Relaxed structures: Ga3AlN4

A uniaxial stress strained Ga3AlN4 along [001]. Positive strain is tensile. Indices refer to the conventional cell of the ordered crystal (Cm). On the hexagonal axes of the simpler crystal in which Al and Ga aren't told apart, [001] is of the type <10-10>. The atoms and the rest of the lattice relaxed, so that the only stress is the imposed one.

Ga3AlN4 (Cm), -3% uniaxial strain along [001], relaxed in PBEsol (VASP):
{"group": "Cm", "cell": {"a": 11.613, "b": 3.198, "c": 5.312, "beta": 117.18}, "sites": [["Al", "2a", 0.4992, 0.5, 0.6669], ["Ga", "2a", 0.0003, 0.5, 0.1688], ["Ga", "2a", 0.2492, 0.5, 0.0799], ["Ga", "2a", 0.2515, 0, 0.5844], ["N", "2a", 0.1832, 0, 0.8536], ["N", "2a", 0.1882, 0.5, 0.36], ["N", "2a", 0.4377, 0.5, 0.2727], ["N", "2a", 0.4408, 0, 0.7638]]}

Ga3AlN4 (Cm), -1.5% uniaxial strain along [001], relaxed in PBEsol (VASP):
{"group": "Cm", "cell": {"a": 11.632, "b": 3.18, "c": 5.394, "beta": 117.61}, "sites": [["Al", "2a", 0.001, 0, 0.3338], ["Ga", "2a", 0.0001, 0.5, 0.8324], ["Ga", "2a", 0.2489, 0.5, 0.4154], ["Ga", "2a", 0.2511, 0, 0.9195], ["N", "2a", 0.059, 0.5, 0.2337], ["N", "2a", 0.0619, 0, 0.7247], ["N", "2a", 0.3116, 0, 0.6422], ["N", "2a", 0.3164, 0.5, 0.1483]]}

Ga3AlN4 (Cm), +1.5% uniaxial strain along [001], relaxed in PBEsol (VASP):
{"group": "Cm", "cell": {"a": 11.665, "b": 3.15, "c": 5.559, "beta": 118.45}, "sites": [["Al", "2a", 0.0015, 0, 0.6679], ["Ga", "2a", 0.0009, 0.5, 0.1674], ["Ga", "2a", 0.2497, 0.5, 0.0843], ["Ga", "2a", 0.2516, 0, 0.5845], ["N", "2a", 0.0585, 0.5, 0.8877], ["N", "2a", 0.0611, 0, 0.4022], ["N", "2a", 0.3111, 0, 0.9764], ["N", "2a", 0.3156, 0.5, 0.4797]]}

Ga3AlN4 (Cm), +3% uniaxial strain along [001], relaxed in PBEsol (VASP):
{"group": "Cm", "cell": {"a": 11.679, "b": 3.137, "c": 5.641, "beta": 118.87}, "sites": [["Al", "2a", 0.0017, 0, 0.6678], ["Ga", "2a", 0.0013, 0.5, 0.1672], ["Ga", "2a", 0.2501, 0.5, 0.0851], ["Ga", "2a", 0.2519, 0, 0.5854], ["N", "2a", 0.0582, 0.5, 0.8891], ["N", "2a", 0.0607, 0, 0.4033], ["N", "2a", 0.3108, 0, 0.9744], ["N", "2a", 0.3152, 0.5, 0.4777]]}

Ga3AlN4 (Cm), +3% uniaxial strain along [001], other dimensions held, relaxed in PBEsol (VASP):
{"group": "Cm", "cell": {"a": 11.728, "b": 3.164, "c": 5.641, "beta": 118.74}, "sites": [["Al", "2a", 0.0017, 0, 0.3354], ["Ga", "2a", 0.0012, 0.5, 0.8349], ["Ga", "2a", 0.2501, 0.5, 0.4154], ["Ga", "2a", 0.2518, 0, 0.9186], ["N", "2a", 0.0583, 0.5, 0.2284], ["N", "2a", 0.0608, 0, 0.7189], ["N", "2a", 0.3109, 0, 0.6465], ["N", "2a", 0.3153, 0.5, 0.1519]]}
